Orthorhombic Hf2TiNi2 from first principles

The starting structure is a calculated one from the Alexandria database (agm003400210).

Method
Our DFT code relaxed the cell in r2SCAN, with our DFT code's soft PAW datasets, plane waves to 500 eV, Gaussian smearing of 0.1 eV. That geometry also served for the hybrid HSE06 (our DFT code). A copy was also relaxed with PBEsol (our DFT code) and the machine-learned potential PET-OMat-S.

Computing times, on virtual CPUs of a shared AMD EPYC server
Method | k-points | One run
r2SCAN (our DFT code) | 13×13×13 | 2.6 min on 1 CPU
r2SCAN (VASP) | 13×13×13 | not given
PBEsol (our DFT code) | 13×13×13 | 93 s on 1 CPU
r2SCAN (our DFT code, second run) | 13×13×13 | 66 s on 1 CPU
HSE06 (our DFT code) | 12×12×12 | 50 s on 16 CPUs
PET-OMat-S | n/a | under 1 s on 1 CPU
PBEsol+DMFT (w2dynamics) | 12×12×12 | not given
One run is the wall time to compute the 5-atom cell from scratch, at fixed geometry with those k-points, plus any analysis of its bands, orbitals and charges, which differs between methods. DMFT's k-points and times are for primitive cells, which can have fewer atoms, and one run covers its bands and all the iterations of its loop.

The properties listed below are for a state with no moment on Ni. HSE06 tends to make a metal's bands too wide and its moments too large, so a GGA is often nearer to measurement. The density of states is a broadened average over interpolated bands, and can be 20% or more from the value at the Fermi level itself.

Structure
{"space_group": "Immm (No. 71)", "abc_angstrom": [3.319, 5.769, 8.565], "angles": [90, 90, 90], "sites": [["Ti", "2b", 0.5, 0, 0], ["Ni", "4g", 0, 0.2911, 0], ["Hf", "4i", 0, 0, 0.2964]]}

Properties
Property | Method and value
Formation energy (eV/atom) | r2SCAN gives −0.330, PBEsol gives −0.346, PET-OMat-S gives −0.343
Volume per atom (Å³) | r2SCAN gives 16.40, PBEsol gives 16.03, PET-OMat-S gives 16.60
Bulk modulus (GPa) | PBEsol gives 148, PET-OMat-S gives 134
Density of states at E_F (states/eV per atom) | r2SCAN gives 0.98, HSE06 gives 0.74, PBEsol gives 1.01
Shear modulus (GPa) | PBEsol gives 36, PET-OMat-S gives 31
Debye temperature from elasticity (K) | PBEsol gives 243, PET-OMat-S gives 229
Highest phonon at Γ (cm⁻¹) | PBEsol gives 273, PET-OMat-S gives 262

It has no band gap in r2SCAN. It has none in HSE06 either. Dynamical mean-field theory (PBEsol+DMFT in w2dynamics; U = 8.5 eV and J = 0.93 eV on Ni d; U = 3.7 eV and J = 0.57 eV on Ti d) describes the paramagnet at 600 K. Such results depend on U and J. The paramagnet is a Fermi liquid. It has a mass enhancement of 1.1 and no large unscreened d moment.

Stability
At 0 K, PBEsol finds no imaginary vibration at the zone centre, though PET-OMat-S finds it unstable, with imaginary vibration in a supercell of 40 atoms (down to 46i cm⁻¹).